Crystal record: WRuCoNi (Pmmm)

The starting structure is a calculated one from the Alexandria database (agm005214061).

Method
Our DFT code relaxed the cell in r2SCAN, with our DFT code's soft PAW datasets, plane waves to 500 eV, Gaussian smearing of 0.1 eV. That geometry also served for PBEsol+SOC (VASP). A copy was also relaxed with the hybrid HSE06 (our DFT code) and PBEsol (our DFT code).

Computing times, on virtual CPUs of a shared Intel Xeon server
Method | k-points | One run
r2SCAN (our DFT code) | 11×11×11 | 2.4 min on 2 CPUs
PBEsol (our DFT code) | 11×11×11 | 2.5 min on 1 CPU
PBEsol+SOC (VASP) | 11×11×11 | not given
OFR2 (VASP) | 11×11×11 | not given
r2SCAN+rVV10 (our DFT code) | 11×11×11 | 2 min on 1 CPU
HSE06 (our DFT code) | 9×9×9 | 91 s on 8 CPUs
PBEsol+DMFT (w2dynamics) | 14×14×14 | not given
One run is the wall time to compute the 4-atom cell from scratch, at fixed geometry with those k-points, plus any analysis of its bands, orbitals and charges, which differs between methods. DMFT's k-points and times are for primitive cells, which can have fewer atoms, and one run covers its bands and all the iterations of its loop.

r2SCAN tends to overstate a metal's moments. HSE06 tends to make a metal's bands too wide and its moments too large, so a GGA is often nearer to measurement. The density of states is a broadened average over interpolated bands, and can be 20% or more from the value at the Fermi level itself. Bulk WRuCoNi was computed with parallel spins. At its relaxed geometry under PBEsol, the lower of two antiparallel starts ends within 15 meV per magnetic atom, so the true order is left open. That test may not hold for r2SCAN, which finds much larger moments.

Properties
Property | Method and value
Formation energy (eV/atom) | r2SCAN gives 0.021, PBEsol gives −0.051
Spin moment per atom (μB) | r2SCAN gives 0.28, HSE06 gives 0.44, PBEsol gives 0.17, PBEsol+SOC gives 0.18
Volume per atom (Å³) | r2SCAN gives 12.49, PBEsol gives 12.27
Bulk modulus (GPa) | PBEsol gives 301
Density of states at E_F (states/eV per atom) | r2SCAN gives 0.60, HSE06 gives 0.44, PBEsol gives 0.68, PBEsol+SOC gives 0.70
Shear modulus (GPa) | PBEsol gives 153

It has no band gap in r2SCAN. It has none in HSE06 either. Dynamical mean-field theory (PBEsol+DMFT in w2dynamics; U = 7.3 eV and J = 0.88 eV on Co d; U = 8.5 eV and J = 0.93 eV on Ni d; U = 4.7 eV and J = 0.62 eV on Ru d) describes the paramagnet at 600 K. Such results depend on U and J. The paramagnet is a Fermi liquid. It has a mass enhancement of 1.6 and no large unscreened d moment.

Stability
At 0 K, r2SCAN finds no imaginary vibration at the zone centre. In r2SCAN it is unstable against its elements.

Structure
The crystal is orthorhombic (Pmmm). Its primitive cell in JSON:
{"lattice_angstrom": [[-3.6359, 0.0, 0.0], [0.0, -3.6814, 0.0], [0.0, 0.0, 3.7326]], "species": ["Co", "Ni", "Ru", "W"], "fractional": [[0.5, 0.0, 0.5], [0.0, 0.5, 0.5], [0.5, 0.5, 0.0], [0.0, 0.0, 0.0]]}